Hexagonal Mg2In2O5 from first principles

This crystal was built from Zn2In2O5 (P63mc) by replacing Zn by Mg.

PBE: plane-wave DFT (VASP), gave the structure
HSE06@PBE: hybrid DFT (GPAW), at the PBE geometry
MACE-MPA-0: machine-learned potential, relaxed for itself
rSCAN: meta-GGA DFT (GPAW), at the PBE geometry

Computing times, on virtual CPUs of a shared server
Method | k-points | One run
PBE (VASP) | 8×8×1 | not given
rSCAN (GPAW) | 8×8×1 | 23 min on 8 CPUs
HSE06@PBE (GPAW) | 4×4×1 | 2.5 min on 6 CPUs
MACE-MPA-0 | n/a | under 1 s on 1 CPU
One run is the wall time to compute the 18-atom cell from scratch, at fixed geometry with those k-points, plus any analysis of its bands, orbitals and charges, which differs between methods.

Hexagonal, P63/mmc (No. 194), with a = 3.486 Å, c = 22.894 Å
O 4f (2/3, 1/3, 0.1545), 4f (1/3, 2/3, 0.0459), 2c (1/3, 2/3, 1/4)
Mg 4f (1/3, 2/3, 0.1324)
In 2a (0, 0, 0), 2d (2/3, 1/3, 1/4)

Mg has 4 O at 1.98 to 2.08 Å.

Property | Method and value
Band gap (eV) | PBE gives 1.41, HSE06@PBE gives 2.75, rSCAN gives 1.86
Formation energy (eV/atom) | PBE gives −1.994, MACE-MPA-0 gives −2.122
Volume per atom (Å³) | PBE gives 13.39, MACE-MPA-0 gives 13.41
Mean static permittivity | PBE gives 14.3
Bulk modulus (GPa) | PBE gives 127, MACE-MPA-0 gives 122
Harmonic-mean electron mass (m_e) | PBE gives 0.237, rSCAN gives 0.267
Mean electronic permittivity | PBE gives 4.06
Shear modulus (GPa) | PBE gives 44, MACE-MPA-0 gives 42

In PBE the gap is indirect; the valence edge is mainly O p; the conduction edge is mainly In s and O s. Local-orbital PBE in the program CP2K has no result, as it failed a test of convergence.

At 0 K, PBE finds no imaginary vibration at the zone centre, though MACE-MPA-0 finds it unstable, with imaginary vibration in a supercell of 72 atoms (down to 88i cm⁻¹).